Relaxed structures: Pt

In pure Pt, a fraction x of the Pt atoms was replaced by Au. Every composition used one cell of 4 atoms, and the atoms and the lattice relaxed.

Pt3Au (Pm-3m), relaxed in PBEsol (VASP):
{"group": "Pm-3m", "cell": {"a": 3.955}, "sites": [["Au", "1a", 0, 0, 0], ["Pt", "3c", 0, 0.5, 0.5]]}

PtAu (P4/mmm), relaxed in PBEsol (VASP):
{"group": "P4/mmm", "cell": {"a": 2.809, "c": 4.04}, "sites": [["Au", "1d", 0.5, 0.5, 0.5], ["Pt", "1a", 0, 0, 0]]}

PtAu3 (Pm-3m), relaxed in PBEsol (VASP):
{"group": "Pm-3m", "cell": {"a": 4.039}, "sites": [["Au", "3c", 0, 0.5, 0.5], ["Pt", "1a", 0, 0, 0]]}
